Relaxed structures: Cd3In2SnO8

In Cd3In2SnO8, one In atom in 4 (7-fold site) was replaced by Ga or Hg. All runs used one cell of 28 atoms, in which the atoms and the lattice relaxed.

Cd3In2SnO8 (P1), relaxed in PBEsol (VASP):
28
Lattice="0.0005 6.9611 -0.0008 0.7014 3.4813 -6.2441 -9.1957 -1.7409 0.0383" pbc="T T T"
In -8.156 5.221 -6.161
In -8.156 8.702 -6.161
O -5.794 5.221 -5.733
O -5.794 8.702 -5.733
Cd -2.236 5.221 -5.58
Cd -2.236 8.701 -5.581
O -0.088 5.222 -5.246
O -0.087 8.702 -5.246
Sn -5.551 1.74 -3.787
Sn -5.55 5.221 -3.787
O -7.588 1.74 -3.731
O -3.488 1.74 -3.735
O -7.588 5.221 -3.732
O -3.488 5.221 -3.736
In -8.803 0 -3.008
In -8.803 3.48 -3.009
O -5.451 3.481 -2.791
O -5.451 6.961 -2.792
Cd -2.86 3.481 -2.465
Cd -2.86 6.961 -2.466
O -0.726 3.481 -2.271
O -0.725 6.962 -2.271
O -8.075 0 -0.976
O -8.074 3.48 -0.976
Cd -5.836 0 -0.616
Cd -5.836 3.48 -0.616
O -3.651 -0.001 -0.427
O -3.65 3.48 -0.427

Ga substituting for In (7-fold site) in Cd3In2SnO8 (P1), 1 in 4, relaxed in PBEsol (VASP):
28
Lattice="0.0415 6.7817 0.0363 0.8292 3.3612 -6.3164 -9.0933 -1.7497 0.1979" pbc="T T T"
Ga -7.776 8.42 -6.01
O -5.643 4.993 -5.791
Cd -1.984 4.944 -5.525
O 0.215 4.895 -5.411
O -5.842 8.399 -5.414
O 0.247 8.706 -5.368
Cd -1.934 8.301 -5.299
Sn -5.354 5.036 -3.809
O -3.321 5.008 -3.781
O -7.365 5.051 -3.738
O -3.391 1.685 -3.626
Sn -5.41 1.66 -3.526
O -0.877 6.838 -3.258
O -7.353 1.674 -3.113
In -8.618 -0.049 -2.969
In -8.623 3.399 -2.966
O -5.263 3.441 -2.593
O -5.22 6.641 -2.606
Cd -2.805 3.394 -2.28
Cd -2.754 6.669 -2.274
O -0.663 3.432 -2.202
O -8.052 -0.272 -0.908
O -8.048 3.602 -0.89
Cd -5.784 -0.189 -0.488
Cd -5.786 3.472 -0.454
O -3.578 -0.171 -0.302
O -3.593 3.353 -0.235
In -8.729 1.671 0.079

Hg substituting for In (7-fold site) in Cd3In2SnO8 (P1), 1 in 4, spin-polarized, relaxed in PBEsol (VASP):
28
Lattice="0.0039 6.8839 -0.0082 0.6943 3.4497 -6.3991 -9.2186 -1.7261 0.0251" pbc="T T T"
In -8.082 5.167 -6.177
O -5.798 5.169 -5.881
O -5.688 8.619 -5.793
Cd -2.249 5.17 -5.722
Cd -2.298 8.605 -5.649
O -0.076 5.198 -5.391
O -0.098 8.57 -5.388
O -7.568 5.163 -3.884
Sn -5.527 5.165 -3.911
O -3.485 5.164 -3.892
Sn -5.543 1.722 -3.834
O -3.488 1.718 -3.774
O -7.534 1.719 -3.594
In -8.839 0.02 -3.126
In -8.827 3.42 -3.129
O -5.436 3.479 -2.817
O -5.432 6.851 -2.821
O -0.772 6.883 -2.694
O -0.803 3.452 -2.616
Cd -2.914 3.471 -2.49
Cd -2.893 6.857 -2.5
O -8.149 0.018 -1.03
O -8.151 3.426 -1.024
Cd -5.862 -0.036 -0.642
Cd -5.871 3.478 -0.643
O -3.637 -0.018 -0.441
O -3.657 3.448 -0.439
Hg -9.048 5.157 0.002
